Computed properties of LaAgZnIn (F-43m)

The starting structure is a calculated one from the Alexandria database (agm001349119).

How was it computed?
We optimised the atoms and lattice with plane-wave r2SCAN in our DFT code, keeping the symmetry. We then ran the hybrid HSE06 (VASP) on the result. For comparison we relaxed it with PBEsol (our DFT code) and the machine-learned potential MACE-MPA-0.

Computing times, on virtual CPUs of a shared AMD EPYC server
Method | k-points | One run
r2SCAN (our DFT code) | 10×10×10 | 31 s on 1 CPU
r2SCAN (VASP) | 10×10×10 | not given
PBEsol (our DFT code) | 10×10×10 | 19 s on 1 CPU
SCAN (VASP) | 10×10×10 | not given
mTASK (VASP) | 10×10×10 | not given
HSE06 (VASP) | 10×10×10 | not given
MACE-MPA-0 | n/a | under 1 s on 1 CPU
One run is the wall time to compute the 4-atom cell from scratch, at fixed geometry with those k-points, plus any analysis of its bands, orbitals and charges, which differs between methods. HSE06 (VASP) takes its exact exchange from every second k-point along each axis.

The Fermi velocity is from interpolated bands, which at times puts it 10 to 20% too low. HSE06 tends to make a metal's bands too wide and its moments too large, so a GGA is often nearer to measurement. The density of states is a broadened average over interpolated bands, and can be 20% or more from the value at the Fermi level itself.

Where are the atoms?
The crystal is cubic (F-43m). Its primitive cell in extended XYZ format, in Å:
4
Lattice="0 3.5637 3.5637 3.5637 0 3.5637 3.5637 3.5637 0" pbc="T T T"
Zn 1.782 1.782 1.782
Ag 5.346 5.346 5.346
In 3.564 3.564 3.564
La 0 0 0

What is known of its stability?
At 0 K, PBEsol finds no imaginary vibration at the zone centre.

What does the calculation predict?
Formation energy (eV/atom): r2SCAN gives −0.413, PBEsol gives −0.382, MACE-MPA-0 gives −0.389
Volume per atom (Å³): r2SCAN gives 22.63, PBEsol gives 21.82, MACE-MPA-0 gives 23.07
Bulk modulus (GPa): PBEsol gives 72, MACE-MPA-0 gives 58
Density of states at E_F (states/eV per atom): r2SCAN gives 0.38, HSE06 gives 0.31, PBEsol gives 0.41
Shear modulus (GPa): PBEsol gives 27, MACE-MPA-0 gives 23
Debye temperature from elasticity (K): PBEsol gives 219, MACE-MPA-0 gives 205
Highest phonon at Γ (cm⁻¹): PBEsol gives 146, MACE-MPA-0 gives 130
Mean Fermi velocity (10⁵ m/s): r2SCAN gives 8.0, HSE06 gives 9.4, PBEsol gives 7.5

It has no band gap in r2SCAN. It has none in HSE06 either.